Relaxed structures: Ba2SiO4

In Ba2SiO4, one O atom in 16 (3-fold site) was replaced by N or Cl. All runs used one cell of 28 atoms, in which the atoms and the lattice relaxed.

Ba2SiO4 (Pnma), relaxed in PBEsol (GPAW):
{"group": "Pnma", "cell": {"a": 7.501, "b": 5.778, "c": 10.238}, "sites": [["Ba", "4c", 0.009, 0.75, 0.6934], ["Ba", "4c", 0.1586, 0.25, 0.917], ["O", "4c", 0.0084, 0.25, 0.5841], ["O", "4c", 0.1928, 0.75, 0.9269], ["O", "8d", 0.1912, 0.5154, 0.1496], ["Si", "4c", 0.2278, 0.25, 0.579]]}

N substituting for O (3-fold site) in Ba2SiO4 (Pnma), 1 in 16, spin-polarized, relaxed in PBEsol (GPAW):
28
Lattice="0 -5.7747 0 -7.5627 0 -0.0298 -0.0405 0 -10.223" pbc="T T T"
O -6.112 -1.444 -9.479
Ba -6.376 -4.331 -9.373
O -3.731 -4.331 -9.364
Si -2.084 -4.331 -9.432
O -1.469 -5.685 -8.712
O -1.469 -2.977 -8.712
Ba -3.74 -1.444 -8.272
Ba -7.531 -1.444 -7.131
O -5.277 -5.684 -6.674
O -5.277 -2.978 -6.674
O -7.523 -4.331 -5.961
Ba -2.605 -4.331 -5.988
Si -5.87 -4.331 -5.935
O -2.398 -1.444 -5.886
O -5.261 -4.331 -4.383
Ba -4.968 -1.444 -4.311
Si -1.798 -1.444 -4.325
N -0.079 -1.444 -4.182
O -2.377 -2.822 -3.625
O -2.377 -0.066 -3.625
Ba -0.06 -4.331 -3.094
Ba -3.862 -4.331 -1.982
O -6.106 -2.807 -1.523
O -6.106 -0.08 -1.523
O -3.844 -1.444 -0.891
Ba -1.182 -1.444 -0.884
O -1.471 -4.331 -0.775
Si -5.492 -1.444 -0.819
